Relaxed structures: Ta4AuC2P

One point defect at a time was put into Ta4AuC2P: Au-on-Ta antisite (site 1 of 2); Au vacancy; C-on-Au antisite. The perfect cell has 32 atoms. Its lattice was held, and the atoms relaxed.

A neutral Au-on-Ta antisite (site 1 of 2) in Ta4AuC2P (P-6m2), 32-atom cell, relaxed in r2SCAN (VASP):
{"group": "P3m1", "cell": {"a": 6.475, "c": 12.483}, "sites": [["Au", "1a", 0, 0, 0.381], ["Au", "1a", 0, 0, 0.9992], ["Au", "3d", 0.0205, 0.5103, 0.9994], ["C", "1b", "1/3", "2/3", 0.2643], ["C", "1b", "1/3", "2/3", 0.7367], ["C", "3d", 0.3357, 0.1679, 0.7371], ["C", "3d", 0.3531, 0.1765, 0.2559], ["P", "1c", "2/3", "1/3", 0.4975], ["P", "3d", 0.1728, 0.3455, 0.5054], ["Ta", "1a", 0, 0, 0.6369], ["Ta", "1c", "2/3", "1/3", 0.1591], ["Ta", "1c", "2/3", "1/3", 0.8305], ["Ta", "3d", 0.1624, 0.3247, 0.1788], ["Ta", "3d", 0.1652, 0.3304, 0.8243], ["Ta", "3d", 0.5006, 0.0011, 0.3582], ["Ta", "3d", 0.5013, 0.0027, 0.6392]]}

A neutral Au-on-Ta antisite (site 1 of 2) in Ta4AuC2P (P-6m2), 32-atom cell, relaxed in PBEsol (VASP):
{"group": "P3m1", "cell": {"a": 6.424, "c": 12.453}, "sites": [["Au", "1b", "1/3", "2/3", 0.3778], ["Au", "1b", "1/3", "2/3", 0.9995], ["Au", "3d", 0.3523, 0.1761, 0.9993], ["C", "1c", "2/3", "1/3", 0.2642], ["C", "1c", "2/3", "1/3", 0.7367], ["C", "3d", 0.1584, 0.3168, 0.2568], ["C", "3d", 0.1657, 0.3315, 0.7372], ["P", "1a", 0, 0, 0.4977], ["P", "3d", 0.5058, 0.0115, 0.5045], ["Ta", "1a", 0, 0, 0.1609], ["Ta", "1a", 0, 0, 0.8309], ["Ta", "1b", "1/3", "2/3", 0.638], ["Ta", "3d", 0.0026, 0.5013, 0.8251], ["Ta", "3d", 0.0075, 0.5037, 0.1776], ["Ta", "3d", 0.3304, 0.1652, 0.6397], ["Ta", "3d", 0.3322, 0.1661, 0.3578]]}

A neutral Au vacancy in Ta4AuC2P (P-6m2), 32-atom cell, relaxed in r2SCAN (VASP) (doubtful: the result may have an error that comes from the set-up or the analysis):
{"group": "P-6m2", "cell": {"a": 6.475, "c": 12.483}, "sites": [["Au", "3j", 0.0046, 0.5023, 0], ["C", "2h", "1/3", "2/3", 0.2591], ["C", "6n", 0.3343, 0.1671, 0.2638], ["P", "1f", "2/3", "1/3", 0.5], ["P", "3k", 0.1674, 0.3348, 0.5], ["Ta", "2g", 0, 0, 0.3635], ["Ta", "2i", "2/3", "1/3", 0.172], ["Ta", "6n", 0.1644, 0.3289, 0.1744], ["Ta", "6n", 0.5001, 0.0001, 0.3612]]}

A neutral Au vacancy in Ta4AuC2P (P-6m2), 32-atom cell, relaxed in PBEsol (VASP) (doubtful: the result may have an error that comes from the set-up or the analysis):
{"group": "P-6m2", "cell": {"a": 6.424, "c": 12.453}, "sites": [["Au", "3j", 0.0023, 0.5011, 0], ["C", "2h", "1/3", "2/3", 0.2594], ["C", "6n", 0.3336, 0.1668, 0.2632], ["P", "1f", "2/3", "1/3", 0.5], ["P", "3k", 0.1673, 0.3345, 0.5], ["Ta", "2g", 0, 0, 0.3624], ["Ta", "2i", "2/3", "1/3", 0.1719], ["Ta", "6n", 0, 0.5, 0.3607], ["Ta", "6n", 0.1654, 0.3308, 0.1734]]}

A neutral C-on-Au antisite in Ta4AuC2P (P-6m2), 32-atom cell, relaxed in r2SCAN (VASP) (doubtful: the result may have an error that comes from the set-up or the analysis):
{"group": "P3m1", "cell": {"a": 6.475, "c": 12.483}, "sites": [["Au", "3d", 0.328, 0.164, 0.0041], ["C", "1b", "1/3", "2/3", 0.929], ["C", "1c", "2/3", "1/3", 0.2604], ["C", "1c", "2/3", "1/3", 0.7406], ["C", "3d", 0.168, 0.336, 0.7377], ["C", "3d", 0.1686, 0.3371, 0.2656], ["P", "1a", 0, 0, 0.5006], ["P", "3d", 0.5013, 0.0026, 0.5016], ["Ta", "1a", 0, 0, 0.1786], ["Ta", "1a", 0, 0, 0.824], ["Ta", "1b", "1/3", "2/3", 0.3648], ["Ta", "1b", "1/3", "2/3", 0.6368], ["Ta", "3d", 0.0045, 0.5022, 0.1739], ["Ta", "3d", 0.017, 0.5085, 0.8329], ["Ta", "3d", 0.3331, 0.1665, 0.3628], ["Ta", "3d", 0.3343, 0.1671, 0.6411]]}

A neutral C-on-Au antisite in Ta4AuC2P (P-6m2), 32-atom cell, relaxed in PBEsol (VASP) (doubtful: the result may have an error that comes from the set-up or the analysis):
{"group": "P3m1", "cell": {"a": 6.424, "c": 12.453}, "sites": [["Au", "3d", 0.3277, 0.1639, 0.0039], ["C", "1b", "1/3", "2/3", 0.9328], ["C", "1c", "2/3", "1/3", 0.2597], ["C", "1c", "2/3", "1/3", 0.7419], ["C", "3d", 0.1678, 0.3356, 0.7382], ["C", "3d", 0.1685, 0.3369, 0.2647], ["P", "1a", 0, 0, 0.5007], ["P", "3d", 0.5011, 0.0023, 0.5015], ["Ta", "1a", 0, 0, 0.1776], ["Ta", "1a", 0, 0, 0.8254], ["Ta", "1b", "1/3", "2/3", 0.3637], ["Ta", "1b", "1/3", "2/3", 0.6381], ["Ta", "3d", 0.0042, 0.5021, 0.1724], ["Ta", "3d", 0.0154, 0.5077, 0.8336], ["Ta", "3d", 0.3337, 0.1669, 0.362], ["Ta", "3d", 0.3347, 0.1673, 0.6418]]}
